Crystal record: Lu2Fe3Si5 (Ibam)

This crystal was built from Lu2Co3Si5 (Ibam) by replacing Co by Fe.

Structure relaxed by PBE in the program VASP. Relaxed separately: the machine-learned potential PET-OMat-S, r2SCAN (our DFT code) and revPBE (our DFT code).

Computing times, on virtual CPUs of a shared Intel Xeon (Granite Rapids) server
Method | k-points | One run
PBE (VASP) | 6×6×6 | not given
revPBE (our DFT code) | 6×6×6 | 80 s on 2 CPUs
r2SCAN (our DFT code) | 6×6×6 | 5.2 min on 2 CPUs
HSE06 (our DFT code) | 4×4×4 | 4.7 min on 8 CPUs
PET-OMat-S | n/a | under 1 s on 1 CPU
One run is the wall time to compute the 20-atom cell from scratch, at fixed geometry with those k-points, plus any analysis of its bands, orbitals and charges, which differs between methods.

The properties listed below are for a state with no moment on Fe.

The crystal is orthorhombic (Ibam). Its primitive cell in POSCAR format:
Lu2Fe3Si5
1.0
-4.6173 5.8475 2.6622
4.6173 -5.8475 2.6622
4.6173 5.8475 -2.6622
Si Fe Lu
10 6 4
Direct
0.25 0.75 0.5
0.75 0.25 0.5
0.0414 0.25 0.7914
0.4586 0.25 0.2086
0.9586 0.75 0.2086
0.5414 0.75 0.7914
0.5908 0.3264 0.9172
0.4092 0.6736 0.0828
0.0908 0.1736 0.2644
0.9092 0.8264 0.7356
0.25 0.25 0
0.75 0.75 0
0.6463 0.0894 0.7357
0.3537 0.9106 0.2643
0.1463 0.4106 0.5568
0.8537 0.5894 0.4432
0.859 0.2704 0.1293
0.141 0.7296 0.8707
0.359 0.2296 0.5886
0.641 0.7704 0.4114

Property | Method and value
Formation energy (eV/atom) | PBE gives −0.680, PET-OMat-S gives −0.679, revPBE gives −0.624
Volume per atom (Å³) | PBE gives 14.38, PET-OMat-S gives 14.34, r2SCAN gives 14.06, revPBE gives 14.59
Bulk modulus (GPa) | PET-OMat-S gives 158
Highest TO phonon at Γ (cm⁻¹) | PET-OMat-S gives 430

It has no band gap in PBE.

At 0 K, PBE in our DFT code finds no imaginary vibration at the zone centre.